Relaxed structures: Y2ZrSb3

In Y2ZrSb3, one Sb atom in 15 (next to 2 Y and 4 Zr) was replaced by P, Pb or Bi. All runs used one cell of 30 atoms, in which the atoms and the lattice relaxed.

Y2ZrSb3 (I4/mmm), relaxed in PBEsol (our DFT code):
{"group": "I4/mmm", "cell": {"a": 4.238, "c": 17.945}, "sites": [["Sb", "2b", 0, 0, 0.5], ["Sb", "4e", 0, 0, 0.1622], ["Y", "4e", 0, 0, 0.3321], ["Zr", "2a", 0, 0, 0]]}

Y2ZrSb3 (I4/mmm), relaxed in BEEF-vdW (VASP):
{"group": "I4/mmm", "cell": {"a": 4.307, "c": 18.234}, "sites": [["Sb", "2b", 0, 0, 0.5], ["Sb", "4e", 0, 0, 0.1622], ["Y", "4e", 0, 0, 0.3323], ["Zr", "2a", 0, 0, 0]]}

Y2ZrSb3 (I4/mmm), relaxed in HSE06 (our DFT code):
{"group": "I4/mmm", "cell": {"a": 4.278, "c": 18.107}, "sites": [["Sb", "2b", 0, 0, 0.5], ["Sb", "4e", 0, 0, 0.1618], ["Y", "4e", 0, 0, 0.3322], ["Zr", "2a", 0, 0, 0]]}

P substituting for Sb (next to 2 Y and 4 Zr) in Y2ZrSb3 (I4/mmm), 1 in 15, relaxed in r2SCAN (our DFT code):
{"group": "I4/m", "cell": {"a": 9.593, "c": 18.072}, "sites": [["P", "2a", 0, 0, 0], ["Sb", "4e", 0, 0, 0.3366], ["Sb", "8h", 0.0998, 0.3017, 0.5], ["Sb", "16i", 0.0994, 0.3, 0.1618], ["Y", "4e", 0, 0, 0.1588], ["Y", "16i", 0.1008, 0.2996, 0.333], ["Zr", "2b", 0, 0, 0.5], ["Zr", "8h", 0.0849, 0.2587, 0]]}

P substituting for Sb (next to 2 Y and 4 Zr) in Y2ZrSb3 (I4/mmm), 1 in 15, relaxed in PBEsol (our DFT code):
{"group": "I4/m", "cell": {"a": 9.445, "c": 17.832}, "sites": [["P", "2a", 0, 0, 0], ["Sb", "4e", 0, 0, 0.336], ["Sb", "8h", 0.094, 0.3051, 0.5], ["Sb", "16i", 0.0997, 0.3003, 0.1618], ["Y", "4e", 0, 0, 0.158], ["Y", "16i", 0.1008, 0.2995, 0.3324], ["Zr", "2b", 0, 0, 0.5], ["Zr", "8h", 0.0887, 0.2607, 0]]}

P substituting for Sb (next to 2 Y and 4 Zr) in Y2ZrSb3 (I4/mmm), 1 in 15, relaxed in BEEF-vdW (VASP):
{"group": "I4/m", "cell": {"a": 9.611, "c": 18.111}, "sites": [["P", "2a", 0, 0, 0], ["Sb", "4e", 0, 0, 0.3359], ["Sb", "8h", 0.0967, 0.3033, 0.5], ["Sb", "16i", 0.0994, 0.3004, 0.1618], ["Y", "4e", 0, 0, 0.1573], ["Y", "16i", 0.1012, 0.2994, 0.3327], ["Zr", "2b", 0, 0, 0.5], ["Zr", "8h", 0.0859, 0.2575, 0]]}

P substituting for Sb (next to 2 Y and 4 Zr) in Y2ZrSb3 (I4/mmm), 1 in 15, relaxed in HSE06 (our DFT code):
{"group": "I4/m", "cell": {"a": 9.55, "c": 17.995}, "sites": [["P", "2a", 0, 0, 0], ["Sb", "4e", 0, 0, 0.3368], ["Sb", "8h", 0.0986, 0.3023, 0.5], ["Sb", "16i", 0.0994, 0.3001, 0.1616], ["Y", "4e", 0, 0, 0.1584], ["Y", "16i", 0.1009, 0.2996, 0.3328], ["Zr", "2b", 0, 0, 0.5], ["Zr", "8h", 0.0851, 0.258, 0]]}

Pb substituting for Sb (next to 2 Y and 4 Zr) in Y2ZrSb3 (I4/mmm), 1 in 15, relaxed in r2SCAN (our DFT code):
{"group": "I4/m", "cell": {"a": 9.616, "c": 18.215}, "sites": [["Pb", "2a", 0, 0, 0], ["Sb", "4e", 0, 0, 0.3382], ["Sb", "8h", 0.1008, 0.2996, 0.5], ["Sb", "16i", 0.1001, 0.2999, 0.1621], ["Y", "4e", 0, 0, 0.1695], ["Y", "16i", 0.1, 0.3003, 0.3324], ["Zr", "2b", 0, 0, 0.5], ["Zr", "8h", 0.0989, 0.3005, 0]]}

Pb substituting for Sb (next to 2 Y and 4 Zr) in Y2ZrSb3 (I4/mmm), 1 in 15, relaxed in PBEsol (our DFT code):
{"group": "I4/m", "cell": {"a": 9.484, "c": 17.97}, "sites": [["Pb", "2b", 0, 0, 0.5], ["Sb", "4e", 0, 0, 0.1617], ["Sb", "8h", 0.1013, 0.2994, 0], ["Sb", "16i", 0.1001, 0.2998, 0.338], ["Y", "4e", 0, 0, 0.3299], ["Y", "16i", 0.1, 0.3004, 0.168], ["Zr", "2a", 0, 0, 0], ["Zr", "8h", 0.0998, 0.3028, 0.5]]}

Pb substituting for Sb (next to 2 Y and 4 Zr) in Y2ZrSb3 (I4/mmm), 1 in 15, relaxed in BEEF-vdW (VASP):
{"group": "I4/m", "cell": {"a": 9.64, "c": 18.265}, "sites": [["Pb", "2a", 0, 0, 0], ["Sb", "4e", 0, 0, 0.3383], ["Sb", "8h", 0.1018, 0.2992, 0.5], ["Sb", "16i", 0.1001, 0.2997, 0.1621], ["Y", "4e", 0, 0, 0.1705], ["Y", "16i", 0.0999, 0.3005, 0.3321], ["Zr", "2b", 0, 0, 0.5], ["Zr", "8h", 0.0997, 0.304, 0]]}

Pb substituting for Sb (next to 2 Y and 4 Zr) in Y2ZrSb3 (I4/mmm), 1 in 15, relaxed in HSE06 (our DFT code):
{"group": "I4/m", "cell": {"a": 9.572, "c": 18.135}, "sites": [["Pb", "2b", 0, 0, 0.5], ["Sb", "4e", 0, 0, 0.1615], ["Sb", "8h", 0.1008, 0.2996, 0], ["Sb", "16i", 0.1001, 0.2999, 0.3381], ["Y", "4e", 0, 0, 0.3302], ["Y", "16i", 0.1, 0.3004, 0.1678], ["Zr", "2a", 0, 0, 0], ["Zr", "8h", 0.0988, 0.3006, 0.5]]}

Bi substituting for Sb (next to 2 Y and 4 Zr) in Y2ZrSb3 (I4/mmm), 1 in 15, relaxed in r2SCAN (our DFT code):
{"group": "I4/m", "cell": {"a": 9.629, "c": 18.207}, "sites": [["Bi", "2b", 0, 0, 0.5], ["Sb", "4e", 0, 0, 0.162], ["Sb", "8h", 0.1053, 0.2986, 0], ["Sb", "16i", 0.1, 0.3001, 0.3381], ["Y", "4e", 0, 0, 0.3312], ["Y", "16i", 0.1002, 0.3001, 0.1678], ["Zr", "2a", 0, 0, 0], ["Zr", "8h", 0.1055, 0.3134, 0.5]]}

Bi substituting for Sb (next to 2 Y and 4 Zr) in Y2ZrSb3 (I4/mmm), 1 in 15, relaxed in PBEsol (our DFT code):
{"group": "I4/m", "cell": {"a": 9.496, "c": 17.963}, "sites": [["Bi", "2a", 0, 0, 0], ["Sb", "4e", 0, 0, 0.3382], ["Sb", "8h", 0.106, 0.2979, 0.5], ["Sb", "16i", 0.1, 0.2999, 0.162], ["Y", "4e", 0, 0, 0.1696], ["Y", "16i", 0.1001, 0.3001, 0.332], ["Zr", "2b", 0, 0, 0.5], ["Zr", "8h", 0.1034, 0.3137, 0]]}

Bi substituting for Sb (next to 2 Y and 4 Zr) in Y2ZrSb3 (I4/mmm), 1 in 15, relaxed in BEEF-vdW (VASP):
{"group": "I4/m", "cell": {"a": 9.655, "c": 18.254}, "sites": [["Bi", "2b", 0, 0, 0.5], ["Sb", "4e", 0, 0, 0.1619], ["Sb", "8h", 0.1075, 0.2975, 0], ["Sb", "16i", 0.1, 0.3, 0.338], ["Y", "4e", 0, 0, 0.3305], ["Y", "16i", 0.1, 0.3002, 0.168], ["Zr", "2a", 0, 0, 0], ["Zr", "8h", 0.1044, 0.3171, 0.5]]}

Bi substituting for Sb (next to 2 Y and 4 Zr) in Y2ZrSb3 (I4/mmm), 1 in 15, relaxed in HSE06 (our DFT code):
{"group": "I4/m", "cell": {"a": 9.586, "c": 18.122}, "sites": [["Bi", "2b", 0, 0, 0.5], ["Sb", "4e", 0, 0, 0.1619], ["Sb", "8h", 0.106, 0.2986, 0], ["Sb", "16i", 0.1001, 0.3002, 0.3383], ["Y", "4e", 0, 0, 0.3312], ["Y", "16i", 0.1002, 0.3, 0.168], ["Zr", "2a", 0, 0, 0], ["Zr", "8h", 0.1061, 0.3145, 0.5]]}
